Relaxed structures: FePd6Zn5

Films of FePd6Zn5 with (100) faces were cut to different thicknesses. Each has the bulk's composition, and bare surfaces. Indices refer to the conventional cell of the ordered crystal (C2/m). On the tetragonal axes of the simpler crystal in which Fe and Zn aren't told apart, (100) is of the type {101}. The in-plane lattice was held at the bulk's, and all atoms relaxed.

FePd6Zn5 (C2/m), spin-polarized, relaxed in r2SCAN+rVV10:
{"group": "C2/m", "cell": {"a": 13.276, "b": 5.745, "c": 4.401, "beta": 100.66}, "sites": [["Fe", "2a", 0, 0, 0], ["Pd", "4h", 0, 0.2503, 0.5], ["Pd", "8j", 0.1667, 0.2501, 0.1649], ["Zn", "2b", 0, 0.5, 0], ["Zn", "4i", 0.1648, 0, 0.6642], ["Zn", "4i", 0.1671, 0.5, 0.6648]]}

The (100) surface of FePd6Zn5 (C2/m), 6.5 Å film, spin-polarized, relaxed in r2SCAN:
12
Lattice="5.7647 0 0 0 4.4232 0 0 0 17.3603" pbc="T T F"
Zn 0 1.058 6.434
Zn 2.882 1.058 6.46
Pd 1.44 3.269 6.577
Pd 4.325 3.269 6.577
Pd 1.443 1.056 8.68
Pd 4.322 1.056 8.68
Zn 0 3.268 8.68
Fe 2.882 3.268 8.68
Pd 1.44 3.267 10.783
Pd 4.325 3.267 10.783
Zn 0 1.055 10.927
Zn 2.882 1.055 10.9

The (100) surface of FePd6Zn5 (C2/m), 6.5 Å film, spin-polarized, relaxed in PBEsol:
12
Lattice="5.7074 0 0 0 4.4086 0 0 0 17.3603" pbc="T T F"
Zn 0 1.055 6.435
Zn 2.854 1.055 6.46
Pd 1.429 3.259 6.59
Pd 4.279 3.259 6.59
Pd 1.434 1.053 8.68
Pd 4.274 1.053 8.68
Zn 0 3.257 8.68
Fe 2.854 3.257 8.68
Pd 1.429 3.255 10.77
Pd 4.279 3.255 10.77
Zn 0 1.051 10.925
Zn 2.854 1.051 10.9

The (100) surface of FePd6Zn5 (C2/m), 6.5 Å film, spin-polarized, relaxed in r2SCAN+rVV10:
12
Lattice="5.7438 0 0 0 4.402 0 0 0 17.3603" pbc="T T F"
Zn 0 1.052 6.436
Zn 2.872 1.052 6.461
Pd 1.434 3.253 6.583
Pd 4.309 3.253 6.583
Pd 1.438 1.051 8.68
Pd 4.306 1.051 8.68
Zn 0 3.252 8.68
Fe 2.872 3.252 8.68
Pd 1.434 3.252 10.777
Pd 4.309 3.252 10.777
Zn 0 1.051 10.924
Zn 2.872 1.051 10.899

The (100) surface of FePd6Zn5 (C2/m), 13.0 Å film, spin-polarized, relaxed in r2SCAN:
24
Lattice="5.7647 0 0 0 4.4232 0 0 0 23.8784" pbc="T T F"
Zn 0 0.992 6.393
Zn 2.882 0.993 6.414
Pd 1.44 3.216 6.573
Pd 4.325 3.216 6.573
Pd 1.441 1.154 8.644
Pd 4.324 1.154 8.644
Zn 0 3.376 8.703
Fe 2.882 3.38 8.669
Zn 0 1.454 10.816
Zn 2.882 1.456 10.79
Pd 1.443 3.673 10.877
Pd 4.321 3.673 10.877
Pd 1.439 1.708 13.001
Pd 4.326 1.708 13.001
Zn 0 3.925 13.088
Zn 2.882 3.926 13.062
Fe 0 2 15.209
Zn 2.882 2.005 15.176
Pd 1.441 4.227 15.235
Pd 4.323 4.227 15.235
Pd 1.442 2.165 17.305
Pd 4.322 2.165 17.305
Zn 0 4.388 17.464
Zn 2.882 4.389 17.485

The (100) surface of FePd6Zn5 (C2/m), 13.0 Å film, spin-polarized, relaxed in PBEsol:
24
Lattice="5.7074 0 0 0 4.4086 0 0 0 23.8784" pbc="T T F"
Zn 0 0.95 6.387
Zn 2.854 0.946 6.425
Pd 1.423 3.163 6.618
Pd 4.284 3.163 6.618
Pd 1.429 1.108 8.648
Pd 4.279 1.108 8.648
Zn 0 3.326 8.735
Fe 2.854 3.333 8.698
Zn 0 1.446 10.811
Zn 2.854 1.452 10.784
Pd 1.432 3.66 10.89
Pd 4.276 3.66 10.89
Pd 1.422 1.703 12.988
Pd 4.285 1.703 12.988
Zn 0 3.911 13.094
Zn 2.854 3.917 13.067
Zn 2.854 2.037 15.143
Fe 0 2.03 15.181
Pd 1.425 4.255 15.231
Pd 4.282 4.255 15.231
Pd 1.43 2.2 17.261
Pd 4.277 2.2 17.261
Zn 0 0.009 17.453
Zn 2.854 0.005 17.492

The (100) surface of FePd6Zn5 (C2/m), 13.0 Å film, spin-polarized, relaxed in r2SCAN+rVV10:
24
Lattice="5.7438 0 0 0 4.402 0 0 0 23.8784" pbc="T T F"
Zn 0 1.012 6.401
Zn 2.872 1.012 6.425
Pd 1.433 3.223 6.598
Pd 4.31 3.223 6.598
Pd 1.435 1.159 8.652
Pd 4.308 1.159 8.652
Zn 0 3.371 8.721
Fe 2.872 3.376 8.686
Zn 0 1.453 10.817
Zn 2.872 1.455 10.792
Pd 1.438 3.661 10.885
Pd 4.305 3.661 10.885
Pd 1.434 1.694 12.993
Pd 4.31 1.694 12.993
Zn 0 3.901 13.087
Zn 2.872 3.902 13.061
Fe 0 1.979 15.192
Zn 2.872 1.984 15.157
Pd 1.437 4.196 15.226
Pd 4.307 4.196 15.226
Pd 1.439 2.132 17.281
Pd 4.305 2.132 17.281
Zn 0 4.343 17.453
Zn 2.872 4.343 17.477

The (100) surface of FePd6Zn5 (C2/m), 19.6 Å film, spin-polarized, relaxed in r2SCAN:
36
Lattice="5.7647 0 0 0 4.4232 0 0 0 30.3965" pbc="T T F"
Zn 0 0.99 6.375
Zn 2.882 0.99 6.398
Pd 1.44 3.214 6.55
Pd 4.325 3.214 6.55
Pd 1.441 1.167 8.63
Pd 4.324 1.167 8.63
Fe 2.882 3.393 8.642
Zn 0 3.388 8.675
Zn 0 1.472 10.812
Zn 2.882 1.474 10.782
Pd 1.444 3.687 10.847
Pd 4.321 3.687 10.847
Pd 1.441 1.779 13.002
Pd 4.324 1.779 13.002
Zn 0 3.993 13.044
Zn 2.882 3.995 13.022
Fe 0 2.113 15.198
Zn 2.882 2.113 15.198
Pd 1.441 4.324 15.198
Pd 4.324 4.324 15.198
Zn 0 0.233 17.352
Zn 2.882 0.231 17.374
Pd 1.441 2.447 17.394
Pd 4.324 2.447 17.394
Pd 1.444 0.539 19.55
Pd 4.321 0.539 19.55
Zn 0 2.754 19.585
Zn 2.882 2.752 19.615
Zn 0 0.837 21.721
Fe 2.882 0.832 21.755
Pd 1.441 3.059 21.766
Pd 4.324 3.059 21.766
Pd 1.44 1.012 23.847
Pd 4.325 1.012 23.847
Zn 0 3.235 24.022
Zn 2.882 3.235 23.998

The (100) surface of FePd6Zn5 (C2/m), 19.6 Å film, spin-polarized, relaxed in PBEsol:
36
Lattice="5.7074 0 0 0 4.4086 0 0 0 30.3965" pbc="T T F"
Zn 0 0.949 6.394
Zn 2.854 0.945 6.436
Pd 1.423 3.162 6.614
Pd 4.285 3.162 6.614
Pd 1.428 1.116 8.66
Pd 4.279 1.116 8.66
Zn 0 3.332 8.725
Fe 2.854 3.338 8.687
Zn 0 1.446 10.835
Zn 2.854 1.453 10.803
Pd 1.432 3.655 10.873
Pd 4.276 3.655 10.873
Pd 1.425 1.761 13.016
Pd 4.282 1.761 13.016
Zn 2.854 3.97 13.035
Zn 0 3.963 13.058
Fe 0 2.106 15.198
Zn 2.854 2.106 15.198
Pd 1.424 4.31 15.198
Pd 4.283 4.31 15.198
Zn 0 0.249 17.339
Zn 2.854 0.241 17.361
Pd 1.425 2.451 17.381
Pd 4.282 2.451 17.381
Pd 1.432 0.557 19.523
Pd 4.276 0.557 19.523
Zn 0 2.766 19.562
Zn 2.854 2.759 19.594
Zn 0 0.88 21.672
Fe 2.854 0.874 21.709
Pd 1.428 3.095 21.737
Pd 4.279 3.095 21.737
Pd 1.423 1.05 23.783
Pd 4.285 1.05 23.783
Zn 0 3.263 24.002
Zn 2.854 3.267 23.96

The (100) surface of FePd6Zn5 (C2/m), 19.6 Å film, spin-polarized, relaxed in r2SCAN+rVV10:
36
Lattice="5.7438 0 0 0 4.402 0 0 0 30.3965" pbc="T T F"
Zn 0 1.006 6.401
Zn 2.872 1.006 6.426
Pd 1.434 3.218 6.59
Pd 4.31 3.218 6.59
Pd 1.435 1.17 8.657
Pd 4.309 1.17 8.657
Zn 0 3.381 8.709
Fe 2.872 3.386 8.675
Zn 0 1.471 10.831
Zn 2.872 1.473 10.802
Pd 1.439 3.676 10.869
Pd 4.305 3.676 10.869
Pd 1.436 1.772 13.012
Pd 4.308 1.772 13.012
Zn 2.872 3.977 13.033
Zn 0 3.976 13.054
Fe 0 2.103 15.198
Zn 2.872 2.103 15.198
Pd 1.436 4.304 15.198
Pd 4.308 4.304 15.198
Zn 0 0.23 17.343
Zn 2.872 0.228 17.363
Pd 1.436 2.433 17.385
Pd 4.308 2.433 17.385
Pd 1.439 0.53 19.528
Pd 4.305 0.53 19.528
Zn 0 2.734 19.566
Zn 2.872 2.732 19.595
Zn 0 0.824 21.688
Fe 2.872 0.819 21.722
Pd 1.435 3.035 21.74
Pd 4.309 3.035 21.74
Pd 1.434 0.987 23.807
Pd 4.31 0.987 23.807
Zn 0 3.199 23.995
Zn 2.872 3.2 23.971
